Relaxed structures: TaNb2N3

In TaNb2N3 at 3 GPa, every N atom was replaced by C, P or As. Each began in the structure of TaNb2N3, and the atoms and the lattice relaxed at 3 GPa within its symmetry.

TaNb2C3 (Immm), at 3 GPa, relaxed in r2SCAN (VASP):
{"group": "Immm", "cell": {"a": 3.156, "b": 4.462, "c": 9.471}, "sites": [["C", "2a", 0, 0, 0], ["C", "4i", 0, 0, 0.3359], ["Nb", "4j", 0, 0.5, 0.3317], ["Ta", "2d", 0, 0.5, 0]]}

TaNb2C3 (Immm), at 3 GPa, relaxed in PBEsol (VASP):
{"group": "Immm", "cell": {"a": 3.135, "b": 4.432, "c": 9.407}, "sites": [["C", "2a", 0, 0, 0], ["C", "4i", 0, 0, 0.3352], ["Nb", "4j", 0, 0.5, 0.332], ["Ta", "2d", 0, 0.5, 0]]}

TaNb2P3 (Immm), at 3 GPa, relaxed in r2SCAN (VASP):
{"group": "Immm", "cell": {"a": 3.562, "b": 5.019, "c": 10.723}, "sites": [["Nb", "4j", 0, 0.5, 0.3218], ["P", "2a", 0, 0, 0], ["P", "4i", 0, 0, 0.3379], ["Ta", "2d", 0, 0.5, 0]]}

TaNb2P3 (Immm), at 3 GPa, relaxed in PBEsol (VASP):
{"group": "Immm", "cell": {"a": 3.535, "b": 4.989, "c": 10.611}, "sites": [["Nb", "4j", 0, 0.5, 0.3256], ["P", "2a", 0, 0, 0], ["P", "4i", 0, 0, 0.3366], ["Ta", "2d", 0, 0.5, 0]]}

TaNb2As3 (Immm), at 3 GPa, relaxed in r2SCAN (VASP):
{"group": "Immm", "cell": {"a": 3.703, "b": 5.199, "c": 11.148}, "sites": [["As", "2a", 0, 0, 0], ["As", "4i", 0, 0, 0.3396], ["Nb", "4j", 0, 0.5, 0.3191], ["Ta", "2d", 0, 0.5, 0]]}

TaNb2As3 (Immm), at 3 GPa, relaxed in PBEsol (VASP):
{"group": "Immm", "cell": {"a": 3.674, "b": 5.171, "c": 11.029}, "sites": [["As", "2a", 0, 0, 0], ["As", "4i", 0, 0, 0.3384], ["Nb", "4j", 0, 0.5, 0.3223], ["Ta", "2d", 0, 0.5, 0]]}
